Relaxed structures: ScIr2In

One point defect at a time was put into ScIr2In: Sc vacancy; In vacancy; Ir vacancy. The perfect cell has 32 atoms. Its lattice was held, and the atoms relaxed.

ScIr2In (P4/mmm), relaxed in r2SCAN:
{"group": "P4/mmm", "cell": {"a": 4.355, "c": 3.481}, "sites": [["In", "1c", 0.5, 0.5, 0], ["Ir", "2e", 0, 0.5, 0.5], ["Sc", "1a", 0, 0, 0]]}

ScIr2In (P4/mmm), relaxed in PBEsol:
{"group": "P4/mmm", "cell": {"a": 4.304, "c": 3.502}, "sites": [["In", "1c", 0.5, 0.5, 0], ["Ir", "2e", 0, 0.5, 0.5], ["Sc", "1a", 0, 0, 0]]}

ScIr2In (P4/mmm), relaxed in r2SCAN+SOC:
{"group": "P4/mmm", "cell": {"a": 4.335, "c": 3.516}, "sites": [["In", "1c", 0.5, 0.5, 0], ["Ir", "2e", 0, 0.5, 0.5], ["Sc", "1a", 0, 0, 0]]}

A neutral Sc vacancy in ScIr2In (P4/mmm), 32-atom cell, relaxed in r2SCAN:
{"group": "I4/mmm", "cell": {"a": 8.709, "c": 13.926}, "sites": [["In", "8f", 0.25, 0.25, 0.25], ["In", "8h", 0.2417, 0.2417, 0], ["Ir", "16n", 0, 0.2482, 0.3771], ["Ir", "16n", 0, 0.2491, 0.1262], ["Sc", "2b", 0, 0, 0.5], ["Sc", "4c", 0, 0.5, 0], ["Sc", "4d", 0, 0.5, 0.25], ["Sc", "4e", 0, 0, 0.2494]]}

A neutral Sc vacancy in ScIr2In (P4/mmm), 32-atom cell, relaxed in PBEsol:
{"group": "I4/mmm", "cell": {"a": 8.607, "c": 14.006}, "sites": [["In", "8f", 0.25, 0.25, 0.25], ["In", "8h", 0.2418, 0.2418, 0], ["Ir", "16n", 0, 0.2482, 0.1261], ["Ir", "16n", 0, 0.2485, 0.3772], ["Sc", "2b", 0, 0, 0.5], ["Sc", "4c", 0, 0.5, 0], ["Sc", "4d", 0, 0.5, 0.25], ["Sc", "4e", 0, 0, 0.2504]]}

A neutral Sc vacancy in ScIr2In (P4/mmm), 32-atom cell, relaxed in r2SCAN+SOC:
{"group": "I4/mmm", "cell": {"a": 8.669, "c": 14.065}, "sites": [["In", "8f", 0.25, 0.25, 0.25], ["In", "8h", 0.2414, 0.2414, 0], ["Ir", "16n", 0, 0.2485, 0.1263], ["Ir", "16n", 0, 0.2485, 0.3772], ["Sc", "2b", 0, 0, 0.5], ["Sc", "4c", 0, 0.5, 0], ["Sc", "4d", 0, 0.5, 0.25], ["Sc", "4e", 0, 0, 0.2503]]}

A neutral In vacancy in ScIr2In (P4/mmm), 32-atom cell, relaxed in r2SCAN:
{"group": "I4/mmm", "cell": {"a": 8.709, "c": 13.926}, "sites": [["In", "2b", 0, 0, 0.5], ["In", "4c", 0, 0.5, 0], ["In", "4d", 0, 0.5, 0.25], ["In", "4e", 0, 0, 0.2503], ["Ir", "16n", 0, 0.247, 0.1264], ["Ir", "16n", 0, 0.2498, 0.3772], ["Sc", "8f", 0.25, 0.25, 0.25], ["Sc", "8h", 0.2388, 0.2388, 0]]}

A neutral In vacancy in ScIr2In (P4/mmm), 32-atom cell, relaxed in PBEsol:
{"group": "I4/mmm", "cell": {"a": 8.607, "c": 14.006}, "sites": [["In", "2a", 0, 0, 0], ["In", "4c", 0, 0.5, 0], ["In", "4d", 0, 0.5, 0.25], ["In", "4e", 0, 0, 0.2487], ["Ir", "16n", 0, 0.2461, 0.3737], ["Ir", "16n", 0, 0.2501, 0.1227], ["Sc", "8f", 0.25, 0.25, 0.25], ["Sc", "8h", 0.2386, 0.2386, 0.5]]}

A neutral In vacancy in ScIr2In (P4/mmm), 32-atom cell, relaxed in r2SCAN+SOC:
{"group": "I4/mmm", "cell": {"a": 8.669, "c": 14.065}, "sites": [["In", "2a", 0, 0, 0], ["In", "4c", 0, 0.5, 0], ["In", "4d", 0, 0.5, 0.25], ["In", "4e", 0, 0, 0.249], ["Ir", "16n", 0, 0.2467, 0.3734], ["Ir", "16n", 0, 0.2501, 0.1226], ["Sc", "8f", 0.25, 0.25, 0.25], ["Sc", "8h", 0.2384, 0.2384, 0.5]]}

A neutral Ir vacancy in ScIr2In (P4/mmm), 32-atom cell, relaxed in r2SCAN:
{"group": "Immm", "cell": {"a": 8.709, "b": 8.709, "c": 13.926}, "sites": [["In", "8l", 0, 0.25, 0.1262], ["In", "8l", 0, 0.2542, 0.3784], ["Ir", "2a", 0, 0, 0], ["Ir", "2c", 0, 0, 0.5], ["Ir", "2d", 0, 0.5, 0], ["Ir", "4i", 0, 0, 0.2494], ["Ir", "4j", 0, 0.5, 0.2524], ["Ir", "8k", 0.25, 0.25, 0.25], ["Ir", "8n", 0.2481, 0.2529, 0], ["Sc", "8m", 0.2485, 0, 0.3735], ["Sc", "8m", 0.2495, 0.5, 0.3769]]}

A neutral Ir vacancy in ScIr2In (P4/mmm), 32-atom cell, relaxed in PBEsol:
{"group": "Immm", "cell": {"a": 8.607, "b": 8.607, "c": 14.006}, "sites": [["In", "8l", 0, 0.2501, 0.1263], ["In", "8l", 0, 0.254, 0.3784], ["Ir", "2a", 0, 0, 0], ["Ir", "2c", 0, 0, 0.5], ["Ir", "2d", 0, 0.5, 0], ["Ir", "4i", 0, 0, 0.2492], ["Ir", "4j", 0, 0.5, 0.2528], ["Ir", "8k", 0.25, 0.25, 0.25], ["Ir", "8n", 0.2476, 0.2539, 0], ["Sc", "8m", 0.2485, 0, 0.3732], ["Sc", "8m", 0.2496, 0.5, 0.3772]]}

A neutral Ir vacancy in ScIr2In (P4/mmm), 32-atom cell, relaxed in r2SCAN+SOC:
{"group": "Immm", "cell": {"a": 8.669, "b": 8.669, "c": 14.065}, "sites": [["In", "8l", 0, 0.2501, 0.1263], ["In", "8l", 0, 0.2539, 0.3784], ["Ir", "2a", 0, 0, 0], ["Ir", "2c", 0, 0, 0.5], ["Ir", "2d", 0, 0.5, 0], ["Ir", "4i", 0, 0, 0.2492], ["Ir", "4j", 0, 0.5, 0.2529], ["Ir", "8k", 0.25, 0.25, 0.25], ["Ir", "8n", 0.2478, 0.2537, 0], ["Sc", "8m", 0.2486, 0, 0.3733], ["Sc", "8m", 0.2496, 0.5, 0.3771]]}
